Relaxed structures: Ba2ZrSnO6

One point defect at a time was put into Ba2ZrSnO6: Zr vacancy; Ba vacancy. The perfect cell has 40 atoms. Its lattice was held, and the atoms relaxed.

A neutral Zr vacancy in Ba2ZrSnO6 (Fm-3m), 40-atom cell, spin-polarized, relaxed in PBE (VASP):
{"group": "Pm-3m", "cell": {"a": 8.417}, "sites": [["Ba", "8g", 0.2607, 0.2607, 0.2607], ["O", "6e", 0, 0, 0.2498], ["O", "6f", 0.2374, 0.5, 0.5], ["O", "12h", 0, 0.2486, 0.5], ["Sn", "1a", 0, 0, 0], ["Sn", "3c", 0, 0.5, 0.5], ["Zr", "3d", 0, 0, 0.5]]}

A neutral Ba vacancy in Ba2ZrSnO6 (Fm-3m), 40-atom cell, relaxed in PBE (VASP):
{"group": "P-43m", "cell": {"a": 8.417}, "sites": [["Ba", "1a", 0, 0, 0], ["Ba", "3c", 0, 0.5, 0.5], ["Ba", "3d", 0, 0, 0.5], ["O", "12i", 0.0002, 0.2491, 0.7509], ["O", "12i", 0.242, 0.242, 0.5007], ["Sn", "4e", 0.2519, 0.2519, 0.7481], ["Zr", "4e", 0.2545, 0.2545, 0.2545]]}
